Relaxed structures: CaSO4

A uniaxial stress strained CaSO4 along [100]. Positive strain is tensile. The atoms and the rest of the lattice relaxed, so that the only stress is the imposed one.

CaSO4 (Cmcm), relaxed in r2SCAN (our DFT code):
{"group": "Cmcm", "cell": {"a": 7.006, "b": 6.204, "c": 7.011}, "sites": [["Ca", "4c", 0, 0.1494, 0.25], ["O", "8f", 0, 0.2036, 0.5813], ["O", "8g", 0.1702, 0.4879, 0.75], ["S", "4c", 0, 0.3469, 0.75]]}

CaSO4 (Cmcm), relaxed in LDA (CP2K):
{"group": "Cmcm", "cell": {"a": 6.901, "b": 6.118, "c": 6.933}, "sites": [["Ca", "4c", 0, 0.1487, 0.25], ["O", "8f", 0, 0.2023, 0.5794], ["O", "8g", 0.1729, 0.4935, 0.75], ["S", "4c", 0, 0.349, 0.75]]}

CaSO4 (Cmcm), -1.6% uniaxial strain along [100], relaxed in r2SCAN (our DFT code):
{"group": "Cmcm", "cell": {"a": 6.894, "b": 6.23, "c": 7.015}, "sites": [["Ca", "4c", 0, 0.1505, 0.25], ["O", "8f", 0, 0.2042, 0.5812], ["O", "8g", 0.1724, 0.4875, 0.75], ["S", "4c", 0, 0.3462, 0.75]]}

CaSO4 (Cmcm), -1.6% uniaxial strain along [100], relaxed in PBEsol (our DFT code):
{"group": "Cmcm", "cell": {"a": 6.891, "b": 6.206, "c": 7.013}, "sites": [["Ca", "4c", 0, 0.1504, 0.25], ["O", "8f", 0, 0.202, 0.5806], ["O", "8g", 0.1731, 0.4887, 0.75], ["S", "4c", 0, 0.3458, 0.75]]}

CaSO4 (Cmcm), -1.6% uniaxial strain along [100], relaxed in LDA (CP2K):
{"group": "Cmcm", "cell": {"a": 6.792, "b": 6.143, "c": 6.936}, "sites": [["Ca", "4c", 0, 0.1503, 0.25], ["O", "8f", 0, 0.2027, 0.5793], ["O", "8g", 0.1749, 0.4931, 0.75], ["S", "4c", 0, 0.3483, 0.75]]}

CaSO4 (Cmcm), -0.8% uniaxial strain along [100], relaxed in r2SCAN (our DFT code):
{"group": "Cmcm", "cell": {"a": 6.95, "b": 6.216, "c": 7.013}, "sites": [["Ca", "4c", 0, 0.1499, 0.25], ["O", "8f", 0, 0.2039, 0.5812], ["O", "8g", 0.1713, 0.4877, 0.75], ["S", "4c", 0, 0.3466, 0.75]]}

CaSO4 (Cmcm), -0.8% uniaxial strain along [100], relaxed in PBEsol (our DFT code):
{"group": "Cmcm", "cell": {"a": 6.947, "b": 6.192, "c": 7.011}, "sites": [["Ca", "4c", 0, 0.1498, 0.25], ["O", "8f", 0, 0.2017, 0.5806], ["O", "8g", 0.172, 0.489, 0.75], ["S", "4c", 0, 0.3462, 0.75]]}

CaSO4 (Cmcm), -0.8% uniaxial strain along [100], relaxed in LDA (CP2K):
{"group": "Cmcm", "cell": {"a": 6.848, "b": 6.13, "c": 6.934}, "sites": [["Ca", "4c", 0, 0.1495, 0.25], ["O", "8f", 0, 0.2025, 0.5793], ["O", "8g", 0.1739, 0.4932, 0.75], ["S", "4c", 0, 0.3486, 0.75]]}

CaSO4 (Cmcm), +0.8% uniaxial strain along [100], relaxed in r2SCAN (our DFT code):
{"group": "Cmcm", "cell": {"a": 7.062, "b": 6.192, "c": 7.01}, "sites": [["Ca", "4c", 0, 0.1491, 0.25], ["O", "8f", 0, 0.2033, 0.5813], ["O", "8g", 0.1691, 0.4882, 0.75], ["S", "4c", 0, 0.3472, 0.75]]}

CaSO4 (Cmcm), +0.8% uniaxial strain along [100], relaxed in PBEsol (our DFT code):
{"group": "Cmcm", "cell": {"a": 7.059, "b": 6.166, "c": 7.008}, "sites": [["Ca", "4c", 0, 0.1491, 0.25], ["O", "8f", 0, 0.2011, 0.5807], ["O", "8g", 0.1698, 0.4896, 0.75], ["S", "4c", 0, 0.3469, 0.75]]}

CaSO4 (Cmcm), +0.8% uniaxial strain along [100], relaxed in LDA (CP2K):
{"group": "Cmcm", "cell": {"a": 6.958, "b": 6.108, "c": 6.932}, "sites": [["Ca", "4c", 0, 0.1483, 0.25], ["O", "8f", 0, 0.2019, 0.5794], ["O", "8g", 0.1718, 0.4935, 0.75], ["S", "4c", 0, 0.3492, 0.75]]}

CaSO4 (Cmcm), +1.6% uniaxial strain along [100], relaxed in r2SCAN (our DFT code):
{"group": "Cmcm", "cell": {"a": 7.118, "b": 6.181, "c": 7.009}, "sites": [["Ca", "4c", 0, 0.1489, 0.25], ["O", "8f", 0, 0.2031, 0.5814], ["O", "8g", 0.1679, 0.4884, 0.75], ["S", "4c", 0, 0.3475, 0.75]]}

CaSO4 (Cmcm), +1.6% uniaxial strain along [100], relaxed in PBEsol (our DFT code):
{"group": "Cmcm", "cell": {"a": 7.115, "b": 6.154, "c": 7.007}, "sites": [["Ca", "4c", 0, 0.1489, 0.25], ["O", "8f", 0, 0.2009, 0.5808], ["O", "8g", 0.1686, 0.4899, 0.75], ["S", "4c", 0, 0.3472, 0.75]]}

CaSO4 (Cmcm), +1.6% uniaxial strain along [100], relaxed in LDA (CP2K):
{"group": "Cmcm", "cell": {"a": 7.013, "b": 6.098, "c": 6.931}, "sites": [["Ca", "4c", 0, 0.148, 0.25], ["O", "8f", 0, 0.2016, 0.5795], ["O", "8g", 0.1707, 0.4936, 0.75], ["S", "4c", 0, 0.3495, 0.75]]}

CaSO4 (Cmcm), +1.6% uniaxial strain along [100], other dimensions held, relaxed in r2SCAN (our DFT code):
{"group": "Cmcm", "cell": {"a": 7.118, "b": 6.204, "c": 7.011}, "sites": [["Ca", "4c", 0, 0.1492, 0.25], ["O", "8f", 0, 0.2028, 0.5815], ["O", "8g", 0.1679, 0.4873, 0.75], ["S", "4c", 0, 0.3468, 0.75]]}

CaSO4 (Cmcm), +1.6% uniaxial strain along [100], other dimensions held, relaxed in PBEsol (our DFT code):
{"group": "Cmcm", "cell": {"a": 7.115, "b": 6.178, "c": 7.01}, "sites": [["Ca", "4c", 0, 0.1493, 0.25], ["O", "8f", 0, 0.2006, 0.5809], ["O", "8g", 0.1686, 0.4886, 0.75], ["S", "4c", 0, 0.3465, 0.75]]}

CaSO4 (Cmcm), +1.6% uniaxial strain along [100], other dimensions held, relaxed in LDA (CP2K):
{"group": "Cmcm", "cell": {"a": 7.013, "b": 6.118, "c": 6.934}, "sites": [["Ca", "4c", 0, 0.1485, 0.25], ["O", "8f", 0, 0.2014, 0.5796], ["O", "8g", 0.1706, 0.4927, 0.75], ["S", "4c", 0, 0.3489, 0.75]]}
